Relaxed structures: ZrTiV2N4

The amount of O in ZrTiV2N4 was varied, by putting it in place of one N atom (site 4 of 8) in cells of 48 and 16 atoms. In each cell the atoms and the lattice relaxed.

ZrTiV2N4 (R3m), relaxed in HSE06:
{"group": "R3m", "cell": {"a": 3.01, "c": 58.025}, "sites": [["N", "3a", 0, 0, 0.0597], ["N", "3a", 0, 0, 0.1852], ["N", "3a", 0, 0, 0.3121], ["N", "3a", 0, 0, 0.4407], ["N", "3a", 0, 0, 0.5654], ["N", "3a", 0, 0, 0.6856], ["N", "3a", 0, 0, 0.8129], ["N", "3a", 0, 0, 0.9388], ["Ti", "3a", 0, 0, 0.3712], ["Ti", "3a", 0, 0, 0.6247], ["V", "3a", 0, 0, 0.1256], ["V", "3a", 0, 0, 0.2523], ["V", "3a", 0, 0, 0.4998], ["V", "3a", 0, 0, 0], ["Zr", "3a", 0, 0, 0.7509], ["Zr", "3a", 0, 0, 0.8751]]}

ZrTiV2N4 (R3m), relaxed in HSEsol:
{"group": "R3m", "cell": {"a": 2.988, "c": 57.719}, "sites": [["N", "3a", 0, 0, 0.0595], ["N", "3a", 0, 0, 0.185], ["N", "3a", 0, 0, 0.3122], ["N", "3a", 0, 0, 0.4409], ["N", "3a", 0, 0, 0.5657], ["N", "3a", 0, 0, 0.6854], ["N", "3a", 0, 0, 0.8129], ["N", "3a", 0, 0, 0.9387], ["Ti", "3a", 0, 0, 0.3713], ["Ti", "3a", 0, 0, 0.6249], ["V", "3a", 0, 0, 0.1257], ["V", "3a", 0, 0, 0.2522], ["V", "3a", 0, 0, 0.4997], ["V", "3a", 0, 0, 0.9998], ["Zr", "3a", 0, 0, 0.7508], ["Zr", "3a", 0, 0, 0.8752]]}

O substituting for N (site 4 of 8) in ZrTiV2N4 (R3m), 12.5% O, relaxed in r2SCAN:
16
Lattice="1.516 2.6258 0 -1.516 2.6258 0 0 -1.7506 19.6305" pbc="T T T"
N 0 3.501 1.086
Ti 0 1.751 2.214
N 0 0 3.475
Zr 0 3.501 4.909
N 0 1.751 6.301
V 0 0 7.244
O 0 3.501 8.613
V 0 1.751 9.952
N 0 0 10.923
Zr 0 3.501 12.307
N 0 1.751 13.708
V 0 0 14.908
N 0 3.501 16.033
Ti 0 1.751 17.171
N 0 0 18.395
V 0 3.501 19.621

O substituting for N (site 4 of 8) in ZrTiV2N4 (R3m), 12.5% O, relaxed in PBEsol:
16
Lattice="1.5037 2.6044 0 -1.5037 2.6044 0 0 -1.7363 19.5428" pbc="T T T"
N 0 3.473 1.065
Ti 0 1.736 2.205
N 0 0 3.445
Zr 0 3.473 4.87
N 0 1.736 6.274
V 0 0 7.207
O 0 3.473 8.578
V 0 1.736 9.918
N 0 0 10.873
Zr 0 3.473 12.265
N 0 1.736 13.668
V 0 0 14.847
N 0 3.473 15.959
Ti 0 1.736 17.101
N 0 0 18.318
V 0 3.473 19.522

O substituting for N (site 4 of 8) in ZrTiV2N4 (R3m), 12.5% O, relaxed in HSE06:
16
Lattice="1.5067 2.6096 0 -1.5067 2.6096 0 0 -1.7397 19.5081" pbc="T T T"
V 0 0 0.002
N 0 3.479 1.087
Ti 0 1.74 2.177
N 0 0 3.449
Zr 0 3.479 4.884
N 0 1.74 6.237
V 0 0 7.188
O 0 3.479 8.556
V 0 1.74 9.902
N 0 0 10.879
Zr 0 3.479 12.23
N 0 1.74 13.625
V 0 0 14.821
N 0 3.479 15.945
Ti 0 1.74 17.055
N 0 0 18.273

O substituting for N (site 4 of 8) in ZrTiV2N4 (R3m), 12.5% O, relaxed in HSEsol:
16
Lattice="1.4962 2.5915 0 -1.4962 2.5915 0 0 -1.7276 19.3763" pbc="T T T"
N 0 3.455 1.074
Ti 0 1.728 2.166
N 0 0 3.423
Zr 0 3.455 4.853
N 0 1.728 6.209
V 0 0 7.147
O 0 3.455 8.499
V 0 1.728 9.829
N 0 0 10.794
Zr 0 3.455 12.146
N 0 1.728 13.539
V 0 0 14.723
N 0 3.455 15.832
Ti 0 1.728 16.939
N 0 0 18.151
V 0 -1.728 19.374
